Relaxed structures: GeSi2

A uniaxial stress strained GeSi2 along [0001]. Positive strain is tensile. Indices refer to the conventional cell of the ordered crystal (P3m1). On the cubic axes of the simpler crystal in which Si and Ge aren't told apart, [0001] is of the type <111>. The atoms and the rest of the lattice relaxed, so that the only stress is the imposed one.

GeSi2 (P3m1), relaxed in WC (GPAW):
{"group": "P3m1", "cell": {"a": 3.901, "c": 9.548}, "sites": [["Ge", "1b", "1/3", "2/3", 0.1684], ["Ge", "1c", "2/3", "1/3", 0.8317], ["Si", "1a", 0, 0, 0.2538], ["Si", "1a", 0, 0, 0.5], ["Si", "1b", "1/3", "2/3", 0.9168], ["Si", "1c", "2/3", "1/3", 0.5792]]}

GeSi2 (P3m1), relaxed in MS1 (VASP):
{"group": "P3m1", "cell": {"a": 3.896, "c": 9.542}, "sites": [["Ge", "1b", "1/3", "2/3", 0.1673], ["Ge", "1c", "2/3", "1/3", 0.8329], ["Si", "1a", 0, 0, 0.2529], ["Si", "1a", 0, 0, 0.4999], ["Si", "1b", "1/3", "2/3", 0.9168], ["Si", "1c", "2/3", "1/3", 0.5802]]}

GeSi2 (P3m1), -2.4% uniaxial strain along [0001], relaxed in r2SCAN (VASP):
{"group": "P3m1", "cell": {"a": 3.911, "c": 9.308}, "sites": [["Ge", "1b", "1/3", "2/3", 0.1694], ["Ge", "1c", "2/3", "1/3", 0.8333], ["Si", "1a", 0, 0, 0.2521], ["Si", "1a", 0, 0, 0.5012], ["Si", "1b", "1/3", "2/3", 0.9155], ["Si", "1c", "2/3", "1/3", 0.5784]]}

GeSi2 (P3m1), -2.4% uniaxial strain along [0001], relaxed in PBEsol (Quantum ESPRESSO):
{"group": "P3m1", "cell": {"a": 3.909, "c": 9.296}, "sites": [["Ge", "1b", "1/3", "2/3", 0.1696], ["Ge", "1c", "2/3", "1/3", 0.8333], ["Si", "1a", 0, 0, 0.252], ["Si", "1a", 0, 0, 0.5014], ["Si", "1b", "1/3", "2/3", 0.9154], ["Si", "1c", "2/3", "1/3", 0.5782]]}

GeSi2 (P3m1), -2.4% uniaxial strain along [0001], relaxed in WC (GPAW):
{"group": "P3m1", "cell": {"a": 3.918, "c": 9.319}, "sites": [["Ge", "1b", "1/3", "2/3", 0.1698], ["Ge", "1c", "2/3", "1/3", 0.8331], ["Si", "1a", 0, 0, 0.2525], ["Si", "1a", 0, 0, 0.5015], ["Si", "1b", "1/3", "2/3", 0.9154], ["Si", "1c", "2/3", "1/3", 0.5777]]}

GeSi2 (P3m1), -2.4% uniaxial strain along [0001], relaxed in MS1 (VASP):
{"group": "P3m1", "cell": {"a": 3.911, "c": 9.313}, "sites": [["Ge", "1b", "1/3", "2/3", 0.1681], ["Ge", "1c", "2/3", "1/3", 0.8334], ["Si", "1a", 0, 0, 0.252], ["Si", "1a", 0, 0, 0.5017], ["Si", "1b", "1/3", "2/3", 0.9154], ["Si", "1c", "2/3", "1/3", 0.5793]]}

GeSi2 (P3m1), -1.2% uniaxial strain along [0001], relaxed in r2SCAN (VASP):
{"group": "P3m1", "cell": {"a": 3.903, "c": 9.422}, "sites": [["Ge", "1b", "1/3", "2/3", 0.1688], ["Ge", "1c", "2/3", "1/3", 0.8326], ["Si", "1a", 0, 0, 0.2528], ["Si", "1a", 0, 0, 0.5006], ["Si", "1b", "1/3", "2/3", 0.9162], ["Si", "1c", "2/3", "1/3", 0.5791]]}

GeSi2 (P3m1), -1.2% uniaxial strain along [0001], relaxed in PBEsol (Quantum ESPRESSO):
{"group": "P3m1", "cell": {"a": 3.9, "c": 9.41}, "sites": [["Ge", "1b", "1/3", "2/3", 0.1689], ["Ge", "1c", "2/3", "1/3", 0.8326], ["Si", "1a", 0, 0, 0.2528], ["Si", "1a", 0, 0, 0.5007], ["Si", "1b", "1/3", "2/3", 0.9161], ["Si", "1c", "2/3", "1/3", 0.579]]}

GeSi2 (P3m1), -1.2% uniaxial strain along [0001], relaxed in WC (GPAW):
{"group": "P3m1", "cell": {"a": 3.909, "c": 9.434}, "sites": [["Ge", "1b", "1/3", "2/3", 0.1691], ["Ge", "1c", "2/3", "1/3", 0.8324], ["Si", "1a", 0, 0, 0.2532], ["Si", "1a", 0, 0, 0.5007], ["Si", "1b", "1/3", "2/3", 0.9161], ["Si", "1c", "2/3", "1/3", 0.5785]]}

GeSi2 (P3m1), -1.2% uniaxial strain along [0001], relaxed in MS1 (VASP):
{"group": "P3m1", "cell": {"a": 3.903, "c": 9.428}, "sites": [["Ge", "1b", "1/3", "2/3", 0.1678], ["Ge", "1c", "2/3", "1/3", 0.833], ["Si", "1a", 0, 0, 0.2526], ["Si", "1a", 0, 0, 0.5008], ["Si", "1b", "1/3", "2/3", 0.9161], ["Si", "1c", "2/3", "1/3", 0.5798]]}

GeSi2 (P3m1), +1.2% uniaxial strain along [0001], relaxed in r2SCAN (VASP):
{"group": "P3m1", "cell": {"a": 3.888, "c": 9.651}, "sites": [["Ge", "1b", "1/3", "2/3", 0.1676], ["Ge", "1c", "2/3", "1/3", 0.8315], ["Si", "1a", 0, 0, 0.2539], ["Si", "1a", 0, 0, 0.4993], ["Si", "1b", "1/3", "2/3", 0.9173], ["Si", "1c", "2/3", "1/3", 0.5803]]}

GeSi2 (P3m1), +1.2% uniaxial strain along [0001], relaxed in PBEsol (Quantum ESPRESSO):
{"group": "P3m1", "cell": {"a": 3.884, "c": 9.639}, "sites": [["Ge", "1b", "1/3", "2/3", 0.1676], ["Ge", "1c", "2/3", "1/3", 0.8314], ["Si", "1a", 0, 0, 0.254], ["Si", "1a", 0, 0, 0.4994], ["Si", "1b", "1/3", "2/3", 0.9174], ["Si", "1c", "2/3", "1/3", 0.5803]]}

GeSi2 (P3m1), +1.2% uniaxial strain along [0001], relaxed in WC (GPAW):
{"group": "P3m1", "cell": {"a": 3.893, "c": 9.663}, "sites": [["Ge", "1b", "1/3", "2/3", 0.1678], ["Ge", "1c", "2/3", "1/3", 0.8311], ["Si", "1a", 0, 0, 0.2544], ["Si", "1a", 0, 0, 0.4994], ["Si", "1b", "1/3", "2/3", 0.9174], ["Si", "1c", "2/3", "1/3", 0.5799]]}

GeSi2 (P3m1), +1.2% uniaxial strain along [0001], relaxed in MS1 (VASP):
{"group": "P3m1", "cell": {"a": 3.889, "c": 9.657}, "sites": [["Ge", "1b", "1/3", "2/3", 0.1674], ["Ge", "1c", "2/3", "1/3", 0.833], ["Si", "1a", 0, 0, 0.2531], ["Si", "1a", 0, 0, 0.4988], ["Si", "1b", "1/3", "2/3", 0.9174], ["Si", "1c", "2/3", "1/3", 0.5803]]}

GeSi2 (P3m1), +2.4% uniaxial strain along [0001], relaxed in r2SCAN (VASP):
{"group": "P3m1", "cell": {"a": 3.882, "c": 9.765}, "sites": [["Ge", "1b", "1/3", "2/3", 0.1672], ["Ge", "1c", "2/3", "1/3", 0.831], ["Si", "1a", 0, 0, 0.2544], ["Si", "1a", 0, 0, 0.4989], ["Si", "1b", "1/3", "2/3", 0.9178], ["Si", "1c", "2/3", "1/3", 0.5808]]}

GeSi2 (P3m1), +2.4% uniaxial strain along [0001], relaxed in PBEsol (Quantum ESPRESSO):
{"group": "P3m1", "cell": {"a": 3.876, "c": 9.753}, "sites": [["Ge", "1b", "1/3", "2/3", 0.1671], ["Ge", "1c", "2/3", "1/3", 0.8309], ["Si", "1a", 0, 0, 0.2545], ["Si", "1a", 0, 0, 0.4988], ["Si", "1b", "1/3", "2/3", 0.9179], ["Si", "1c", "2/3", "1/3", 0.5808]]}

GeSi2 (P3m1), +2.4% uniaxial strain along [0001], relaxed in WC (GPAW):
{"group": "P3m1", "cell": {"a": 3.886, "c": 9.777}, "sites": [["Ge", "1b", "1/3", "2/3", 0.1673], ["Ge", "1c", "2/3", "1/3", 0.8306], ["Si", "1a", 0, 0, 0.255], ["Si", "1a", 0, 0, 0.4989], ["Si", "1b", "1/3", "2/3", 0.9179], ["Si", "1c", "2/3", "1/3", 0.5804]]}

GeSi2 (P3m1), +2.4% uniaxial strain along [0001], relaxed in MS1 (VASP):
{"group": "P3m1", "cell": {"a": 3.883, "c": 9.771}, "sites": [["Ge", "1b", "1/3", "2/3", 0.1675], ["Ge", "1c", "2/3", "1/3", 0.8323], ["Si", "1a", 0, 0, 0.2537], ["Si", "1a", 0, 0, 0.4981], ["Si", "1b", "1/3", "2/3", 0.9179], ["Si", "1c", "2/3", "1/3", 0.5804]]}

GeSi2 (P3m1), +2.4% uniaxial strain along [0001], other dimensions held, relaxed in r2SCAN (VASP):
{"group": "P3m1", "cell": {"a": 3.895, "c": 9.765}, "sites": [["Ge", "1b", "1/3", "2/3", 0.1673], ["Ge", "1c", "2/3", "1/3", 0.8312], ["Si", "1a", 0, 0, 0.2543], ["Si", "1a", 0, 0, 0.499], ["Si", "1b", "1/3", "2/3", 0.9176], ["Si", "1c", "2/3", "1/3", 0.5806]]}

GeSi2 (P3m1), +2.4% uniaxial strain along [0001], other dimensions held, relaxed in PBEsol (Quantum ESPRESSO):
{"group": "P3m1", "cell": {"a": 3.891, "c": 9.753}, "sites": [["Ge", "1b", "1/3", "2/3", 0.1673], ["Ge", "1c", "2/3", "1/3", 0.8311], ["Si", "1a", 0, 0, 0.2544], ["Si", "1a", 0, 0, 0.499], ["Si", "1b", "1/3", "2/3", 0.9177], ["Si", "1c", "2/3", "1/3", 0.5806]]}

GeSi2 (P3m1), +2.4% uniaxial strain along [0001], other dimensions held, relaxed in WC (GPAW):
{"group": "P3m1", "cell": {"a": 3.901, "c": 9.777}, "sites": [["Ge", "1b", "1/3", "2/3", 0.1675], ["Ge", "1c", "2/3", "1/3", 0.8308], ["Si", "1a", 0, 0, 0.2548], ["Si", "1a", 0, 0, 0.499], ["Si", "1b", "1/3", "2/3", 0.9177], ["Si", "1c", "2/3", "1/3", 0.5802]]}

GeSi2 (P3m1), +2.4% uniaxial strain along [0001], other dimensions held, relaxed in MS1 (VASP):
{"group": "P3m1", "cell": {"a": 3.896, "c": 9.771}, "sites": [["Ge", "1b", "1/3", "2/3", 0.1676], ["Ge", "1c", "2/3", "1/3", 0.8323], ["Si", "1a", 0, 0, 0.2537], ["Si", "1a", 0, 0, 0.4983], ["Si", "1b", "1/3", "2/3", 0.9177], ["Si", "1c", "2/3", "1/3", 0.5803]]}
